Relaxed structures: La2ScRh4Si3

In La2ScRh4Si3, one Rh atom in 12 (site 2 of 3) was replaced by Cu or Ag. All runs used one cell of 30 atoms, in which the atoms and the lattice relaxed.

La2ScRh4Si3 (C222), relaxed in r2SCAN:
{"group": "C222", "cell": {"a": 5.879, "b": 5.88, "c": 10.598}, "sites": [["La", "4k", 0.25, 0.25, 0.2582], ["Rh", "2c", 0, 0.5, 0.5], ["Rh", "2d", 0, 0, 0.5], ["Rh", "4k", 0.25, 0.25, 0.8514], ["Sc", "2a", 0, 0, 0], ["Si", "2b", 0, 0.5, 0], ["Si", "4k", 0.25, 0.25, 0.6182]]}

La2ScRh4Si3 (C222), relaxed in PBEsol:
{"group": "C222", "cell": {"a": 5.833, "b": 5.833, "c": 10.502}, "sites": [["La", "4k", 0.25, 0.25, 0.258], ["Rh", "2c", 0, 0.5, 0.5], ["Rh", "2d", 0, 0, 0.5], ["Rh", "4k", 0.25, 0.25, 0.8521], ["Sc", "2a", 0, 0, 0], ["Si", "2b", 0, 0.5, 0], ["Si", "4k", 0.25, 0.25, 0.6196]]}

Cu substituting for Rh (site 2 of 3) in La2ScRh4Si3 (C222), 1 in 12, relaxed in r2SCAN:
{"group": "C222", "cell": {"a": 5.89, "b": 17.636, "c": 10.577}, "sites": [["Cu", "2d", 0, 0, 0.5], ["La", "4k", 0.25, 0.25, 0.7414], ["La", "8l", 0.2489, 0.0832, 0.2601], ["Rh", "2c", 0, 0.5, 0.5], ["Rh", "4h", 0, 0.1665, 0.5], ["Rh", "4h", 0, 0.3342, 0.5], ["Rh", "4k", 0.25, 0.25, 0.1475], ["Rh", "8l", 0.2498, 0.0835, 0.8533], ["Sc", "2a", 0, 0, 0], ["Sc", "4g", 0, 0.3333, 0], ["Si", "2b", 0, 0.5, 0], ["Si", "4g", 0, 0.1665, 0], ["Si", "4k", 0.25, 0.25, 0.3819], ["Si", "8l", 0.2488, 0.4168, 0.6196]]}

Cu substituting for Rh (site 2 of 3) in La2ScRh4Si3 (C222), 1 in 12, relaxed in PBEsol:
{"group": "C222", "cell": {"a": 5.844, "b": 17.498, "c": 10.475}, "sites": [["Cu", "2d", 0, 0, 0.5], ["La", "4k", 0.25, 0.25, 0.742], ["La", "8l", 0.2494, 0.0832, 0.2596], ["Rh", "2c", 0, 0.5, 0.5], ["Rh", "4h", 0, 0.1665, 0.5], ["Rh", "4h", 0, 0.3341, 0.5], ["Rh", "4k", 0.25, 0.25, 0.1469], ["Rh", "8l", 0.2496, 0.0835, 0.8535], ["Sc", "2a", 0, 0, 0], ["Sc", "4g", 0, 0.3333, 0], ["Si", "2b", 0, 0.5, 0], ["Si", "4g", 0, 0.1665, 0], ["Si", "4k", 0.25, 0.25, 0.3803], ["Si", "8l", 0.2495, 0.4169, 0.6206]]}

Ag substituting for Rh (site 2 of 3) in La2ScRh4Si3 (C222), 1 in 12, relaxed in r2SCAN:
{"group": "C222", "cell": {"a": 5.91, "b": 17.685, "c": 10.621}, "sites": [["Ag", "2d", 0, 0, 0.5], ["La", "4k", 0.25, 0.25, 0.7424], ["La", "8l", 0.2468, 0.0841, 0.2565], ["Rh", "2c", 0, 0.5, 0.5], ["Rh", "4h", 0, 0.1663, 0.5], ["Rh", "4h", 0, 0.3333, 0.5], ["Rh", "4k", 0.25, 0.25, 0.1477], ["Rh", "8l", 0.2491, 0.4162, 0.855], ["Sc", "2a", 0, 0, 0], ["Sc", "4g", 0, 0.3324, 0], ["Si", "2b", 0, 0.5, 0], ["Si", "4g", 0, 0.1666, 0], ["Si", "4k", 0.25, 0.25, 0.3818], ["Si", "8l", 0.2363, 0.4135, 0.6249]]}

Ag substituting for Rh (site 2 of 3) in La2ScRh4Si3 (C222), 1 in 12, relaxed in PBEsol:
{"group": "C222", "cell": {"a": 5.86, "b": 17.535, "c": 10.529}, "sites": [["Ag", "2d", 0, 0, 0.5], ["La", "4k", 0.25, 0.25, 0.743], ["La", "8l", 0.2472, 0.0841, 0.2559], ["Rh", "2c", 0, 0.5, 0.5], ["Rh", "4h", 0, 0.1661, 0.5], ["Rh", "4h", 0, 0.3331, 0.5], ["Rh", "4k", 0.25, 0.25, 0.1473], ["Rh", "8l", 0.2493, 0.4163, 0.8554], ["Sc", "2a", 0, 0, 0], ["Sc", "4g", 0, 0.3325, 0], ["Si", "2b", 0, 0.5, 0], ["Si", "4g", 0, 0.1667, 0], ["Si", "4k", 0.25, 0.25, 0.3803], ["Si", "8l", 0.2372, 0.4137, 0.6257]]}
